Relaxed structures: In2GaAlN4

One point defect at a time was put into In2GaAlN4: N vacancy (site 3 of 4); Al vacancy; Al-on-Ga antisite. The perfect cell has 32 atoms. Its lattice was held, and the atoms relaxed.

A neutral N vacancy (site 3 of 4) in In2GaAlN4 (Pm), 32-atom cell, relaxed in PBE:
31
Lattice="-5.8587 -5.4687 0 -5.8718 5.4687 0 -0.0065 5.4687 -6.7" pbc="T T T"
In -6.966 5.494 -5.215
In -6.877 0.053 -4.964
N -4.755 0.561 -5.041
In -4.858 2.762 -5.021
N -7 3.247 -5.023
N -1.115 3.286 -5.026
N -4.81 5.994 -5.017
In -4.856 8.175 -5.008
Ga -3.86 -0.012 -3.357
Al -1.988 2.74 -3.358
N -9.589 3.498 -3.352
N -7.95 6.3 -3.441
N -7.943 0.832 -3.259
Al -7.854 2.74 -3.342
N -3.724 3.498 -3.348
Ga -3.867 5.457 -3.343
In -4.852 -2.707 -1.679
N -6.994 -2.222 -1.677
N -4.803 0.526 -1.683
N -10.62 0.561 -1.659
In -4.85 2.706 -1.692
N -6.981 3.286 -1.674
In -6.884 5.521 -1.736
In -6.96 0.026 -1.485
Al -7.838 -2.76 0
N -3.722 -1.971 0
Ga -9.804 -0.084 0
Ga -3.872 0.019 0
N -2.071 0.8 0
Al -7.809 3.009 0
N -3.738 3.452 0

A neutral Al vacancy in In2GaAlN4 (Pm), 32-atom cell, spin-polarized, relaxed in PBE:
31
Lattice="-5.8587 -5.4687 0 -5.8718 5.4687 0 -0.0065 5.4687 -6.7" pbc="T T T"
N -6.98 3.266 -5.064
In -6.923 0.006 -5.036
N -4.811 0.557 -5.026
In -4.832 2.73 -5.006
In -6.885 5.477 -4.98
N -4.8 6.035 -5.007
In -4.848 8.206 -5.017
N -0.959 3.385 -4.678
Ga -3.872 -0.006 -3.363
N -7.981 0.847 -3.359
Al -7.861 2.731 -3.439
N -9.578 3.511 -3.355
N -2.116 0.847 -3.341
Al -1.996 2.731 -3.261
N -3.713 3.511 -3.345
Ga -3.878 5.463 -3.338
N -6.824 3.385 -2.022
In -4.825 -2.738 -1.694
In -6.879 0.009 -1.72
N -10.677 0.557 -1.674
N -4.794 0.567 -1.693
In -4.842 2.737 -1.683
In -6.929 5.475 -1.664
N -6.973 -2.203 -1.636
Al -7.842 -2.703 0
N -3.933 -1.871 0
Ga -9.791 -0.014 0
Ga -3.884 0.04 0
N -7.962 0.548 0
N -2.106 0.849 0
N -3.75 3.482 0

A neutral Al-on-Ga antisite in In2GaAlN4 (Pm), 32-atom cell, relaxed in PBE:
32
Lattice="-5.8587 -5.4687 0 -5.8718 5.4687 0 -0.0065 5.4687 -6.7" pbc="T T T"
N -4.768 0.535 -5.071
In -6.889 0.006 -5.032
In -4.852 2.736 -5.028
N -6.988 3.272 -5.024
N -1.125 3.268 -5.029
In -6.911 5.478 -5.032
N -4.806 6.033 -5.023
In -4.853 8.229 -5.034
Ga -3.869 0.002 -3.357
N -7.955 0.837 -3.355
Al -1.985 2.74 -3.351
N -3.728 3.503 -3.354
N -2.09 0.837 -3.345
Al -7.85 2.74 -3.349
N -9.594 3.503 -3.346
Ga -3.875 5.471 -3.343
In -4.845 -2.732 -1.672
N -6.981 -2.197 -1.676
In -6.905 0.01 -1.668
N -4.799 0.565 -1.677
In -4.846 2.76 -1.666
N -6.99 3.268 -1.671
In -6.896 5.475 -1.668
N -10.634 0.535 -1.629
Al -7.852 -2.718 0
N -3.722 -1.96 0
N -9.578 -1.907 0
Al -9.73 0.001 0
Ga -3.868 0.002 0
N -8.012 0.822 0
N -2.098 0.847 0
Al -7.859 2.728 0
